Relaxed structures: SnSi5C3Ge3

The amount of P in SnSi5C3Ge3 was varied, by putting it in place of one Ge atom (site 2 of 3) in cells of 48 and 24 atoms. In each cell the atoms and the lattice relaxed.

SnSi5C3Ge3 (Cm), relaxed in PBE:
{"group": "Cm", "cell": {"a": 18.928, "b": 3.556, "c": 6.239, "beta": 109.19}, "sites": [["C", "2a", 0.0113, 0.5, 0.5329], ["C", "2a", 0.0135, 0, 0.9912], ["C", "2a", 0.1511, 0, 0.4754], ["Ge", "2a", 0.1657, 0.5, 0.9969], ["Ge", "2a", 0.3255, 0, 0.9684], ["Ge", "2a", 0.3396, 0.5, 0.5341], ["Si", "2a", 0.1172, 0, 0.145], ["Si", "2a", 0.1184, 0.5, 0.5901], ["Si", "2a", 0.2619, 0, 0.5812], ["Si", "2a", 0.2944, 0.5, 0.1464], ["Si", "2a", 0.4817, 0.5, 0.6619], ["Sn", "2a", 0.4697, 0, 0.1266]]}

P substituting for Ge (site 2 of 3) in SnSi5C3Ge3 (Cm), 8.33% P, relaxed in r2SCAN:
48
Lattice="-2.0498 7.093 5.823 2.0357 7.0936 -5.8286 -9.3633 -1.7639 -0.061" pbc="T T T"
C -1.18 7.092 -4.837
Ge -4.76 7.089 -3.947
Si -0.92 5.33 -3.781
Si -0.919 8.856 -3.784
C 0.79 5.334 -2.875
C 0.79 8.861 -2.882
Si -4.607 5.323 -2.563
Si -4.597 8.901 -2.637
Ge -2.419 8.868 -1.957
Si -8.443 5.34 -1.882
Ge -2.409 5.32 -1.945
Si -8.377 1.787 -1.818
Si -8.389 8.878 -1.823
Ge -6.037 1.787 -0.897
Ge -6.049 8.863 -0.9
P -5.951 5.32 -0.848
Si -2.008 7.098 -0.553
Si -2.016 3.543 -0.548
Si -2.036 10.642 -0.549
C -0.174 3.547 -0.211
C -0.155 7.096 -0.224
C -0.19 10.644 -0.215
Si -5.087 0.001 0.336
Si -5.046 3.582 0.288
Si -5.051 7.07 0.285
Si -5.094 10.644 0.333
Sn -9.182 0.01 1.018
Sn -9.176 3.556 1.016
C -3.206 3.561 0.98
Sn -9.182 7.11 1.014
C -3.201 7.086 0.978
C -3.222 10.642 0.988
Sn -9.193 10.654 1.013
Ge -6.767 3.571 1.809
Ge -6.772 7.075 1.806
Ge -6.806 10.651 1.874
Si -2.952 5.322 2.045
Si -2.952 8.874 2.043
C -1.244 5.322 2.948
C -1.245 8.87 2.947
Si -6.644 5.324 3.202
Si -6.637 8.841 3.187
Ge -4.461 5.319 3.868
Ge -4.46 8.865 3.867
Si -10.427 5.33 4.006
Ge -8.097 5.321 4.933
Si -4.077 7.092 5.277
C -2.232 7.094 5.614

P substituting for Ge (site 2 of 3) in SnSi5C3Ge3 (Cm), 8.33% P, relaxed in PBE:
48
Lattice="-2.0576 7.1047 5.8573 2.0495 7.1111 -5.8679 -9.4618 -1.7715 -0.0777" pbc="T T T"
C -1.186 7.107 -4.876
Ge -4.799 7.099 -3.985
Si -0.929 5.341 -3.821
Si -0.928 8.877 -3.824
C 0.78 5.341 -2.903
C 0.78 8.882 -2.909
Si -4.671 5.333 -2.558
Si -4.662 8.923 -2.643
Ge -2.441 5.333 -1.978
Ge -2.453 8.883 -1.99
Si -8.49 1.788 -1.864
Si -8.563 5.346 -1.937
Si -8.502 8.891 -1.871
Ge -6.128 1.794 -0.89
Ge -6.139 8.875 -0.897
P -6.017 5.333 -0.83
Si -2.028 3.551 -0.552
Si -2.018 7.113 -0.556
Si -2.049 10.663 -0.556
C -0.177 3.554 -0.226
C -0.158 7.11 -0.24
C -0.193 10.665 -0.233
Si -5.111 0.004 0.334
Si -5.056 3.598 0.28
Si -5.058 7.08 0.277
Si -5.113 10.661 0.327
Sn -9.271 0.006 1.006
Sn -9.26 3.561 1.001
C -3.217 3.565 0.982
Sn -9.267 7.119 0.997
C -3.208 7.102 0.983
Sn -9.279 10.668 0.997
C -3.239 10.658 0.984
Ge -6.812 3.573 1.799
Ge -6.817 7.088 1.794
Ge -6.855 10.67 1.871
Si -2.967 5.331 2.044
Si -2.968 8.888 2.041
C -1.259 5.331 2.966
C -1.259 8.888 2.963
Si -6.721 5.335 3.228
Si -6.712 8.853 3.219
Ge -4.507 5.326 3.871
Ge -4.503 8.88 3.872
Si -10.549 5.334 4.001
Ge -8.196 5.328 4.971
Si -4.101 7.103 5.31
C -2.247 7.105 5.637

P substituting for Ge (site 2 of 3) in SnSi5C3Ge3 (Cm), 16.7% P, relaxed in r2SCAN:
24
Lattice="0.0008 -7.0576 0 2.0141 -3.529 -5.8078 7.367 -1.7652 5.9218" pbc="T T T"
Sn 2.212 -8.823 -4.745
Sn 2.218 -5.291 -4.742
Si 4.777 -10.585 -2.469
Si 4.769 -7.057 -2.511
Si 0.967 -7.058 -1.776
Si 0.901 -3.53 -1.843
Ge 3.297 -7.062 -0.808
P 3.437 -3.528 -0.728
Si 7.374 -8.818 -0.444
Si 7.357 -5.299 -0.444
Si 4.327 -8.823 0.413
Si 4.315 -5.296 0.416
C 6.181 -8.826 1.081
C 6.17 -5.292 1.084
Ge 2.579 -5.294 1.941
Ge 2.589 -1.76 1.939
Si 6.436 -7.053 2.131
Si 6.433 -3.535 2.136
C 8.144 -7.056 3.034
C 8.145 -3.533 3.034
Ge 4.957 -7.055 3.964
Ge 4.94 -3.533 3.954
C 7.215 -5.291 5.689
C 7.186 -1.767 5.698

P substituting for Ge (site 2 of 3) in SnSi5C3Ge3 (Cm), 16.7% P, relaxed in PBE:
24
Lattice="-0.0002 -7.0538 0.0009 2.0184 -3.5261 -5.8553 7.4604 -1.7639 5.9972" pbc="T T T"
Sn 2.229 -8.816 -4.791
Sn 2.237 -5.288 -4.788
Si 4.788 -7.052 -2.476
Si 4.805 -10.579 -2.441
Si 0.88 -3.527 -1.884
Si 0.942 -7.052 -1.817
Ge 3.287 -7.057 -0.768
P 3.467 -3.527 -0.684
Si 7.458 -8.811 -0.42
Si 7.441 -5.295 -0.419
Si 4.406 -8.819 0.439
Si 4.395 -5.292 0.446
C 6.263 -8.819 1.108
C 6.255 -5.291 1.113
Ge 2.626 -5.29 1.971
Ge 2.637 -1.762 1.967
Si 6.519 -7.051 2.155
Si 6.513 -3.53 2.159
C 8.224 -7.055 3.075
C 8.223 -3.527 3.075
Ge 5.013 -7.051 3.994
Ge 4.992 -3.53 3.985
C 7.303 -5.287 5.743
C 7.274 -1.765 5.752
